Crystal record: Cs2Fe3TiF12 (C2/m)

The starting structure is that of Cs2Cu3ZrF12 (R-3m), with Cu replaced by Fe, and Zr replaced by Ti.

Method
VASP relaxed the atoms and the lattice in PBE+U, with PBE PAW potentials (F, Ti_pv, Fe_pv, Cs_sv), a 520 eV cutoff, Gaussian smearing of 0.05 eV, U = 5.3 eV on Fe d and 4×4×4 k-points along the computed cell's own vectors. r2SCAN was run once at that geometry, with no U, from the same starting spins. The spins are collinear and spin–orbit coupling is left out, so no moment has an orbital part. An atom's moment is the part within a sphere round it, so the atoms' moments needn't add up to the cell's. In a test, such moments on V to Ni lay typically 0.2 to 0.4 μB from measured ordered moments. In a test, a search of spin orders like the one below ended with antiparallel spins for three in four known antiferromagnets, and with parallel ones for seven in eight ferromagnets.

Computing times, on virtual CPUs of a shared Intel Xeon server
Method | k-points | Work | Runs | Total CPU time
PBE+U (VASP) | 4×4×4 | 1 cell of 18 atoms, relaxed | 6 | 24 h
r2SCAN (VASP) | 4×4×4 | 1 cell of 18 atoms, fixed geometry | 1 | 16 h
A total includes any relaxation, mostly from another method's geometry, and further runs for band edges, spin states, other properties or references, whose cells and meshes can differ.

The relaxed crystal lies within 0.1 Å of the higher symmetry R-3m. In a test of crystals so near a higher symmetry, about one in twenty had stopped over 1 meV per atom short of its minimum. The PBE+U formation energy is against the pure elements, each relaxed by the same method but with no U on Fe. It includes the fitted corrections of Wang et al. (2021) that the Materials Project uses: −0.462 eV for each F and −2.256 eV for each Fe. In a test on known compounds, such values lay typically 0.05 eV per atom from measured enthalpies, and over 0.18 in one case of ten. It doesn't show whether the crystal is stable against other compounds.

Structure
The crystal is monoclinic, C2/m (No. 12), with a = 12.994 Å, b = 7.523 Å, c = 7.732 Å, β = 124.0°. These and the sites are of the conventional cell, and the computed one has 18 atoms.

Element | Site | Position | Spin moment in PBE+U (μB) | Spin moment in r2SCAN (μB)
F | 4i | 0.5641, 0, 0.3324 | −0.01 | −0.02
F | 8j | 0.3842, 0.1794, 0.3326 | 0.01 | 0.02
F | 8j | 0.1256, 0.2994, 0.0770 | 0.00 | 0.01
F | 4i | 0.8273, 0, 0.0779 | 0.04 | 0.07
Ti | 2d | 0, 1/2, 1/2 | 0.01 | −0.20
Fe | 4e | 1/4, 1/4, 0 | 3.78 | 3.78
Fe | 2b | 0, 1/2, 0 | −3.78 | −3.72
Cs | 4i | 0.1118, 0, 0.3354 | 0.00 | 0.00

Results
Net spin moment of the 18-atom cell: PBE+U gives 4.00 μB, r2SCAN gives 3.95 μB
Formation energy: PBE+U gives −3.066 eV/atom
Volume: PBE+U gives 17.40 Å³ per atom

In PBE+U the state given has antiparallel spins that don't cancel, and a gap at the computed k-points. Its spins started with sizes of 5 μB on Fe. The crystal was first relaxed from a start with parallel spins, and one other pattern of signs was then tried at that geometry. That lay 6 meV per atom of Fe below the first state, so it was relaxed in its turn and is the one given. The first had parallel spins, with a net moment of 12.00 μB for this cell. So small a difference leaves the true order open. The relaxation kept the symmetry of the atoms and their starting spins. Any distortions of under 0.02 Å were then averaged out. The crystal started in the space group R-3m and ended in C2/m. That change may belong to this one state at 0 K, and need not be seen in a sample.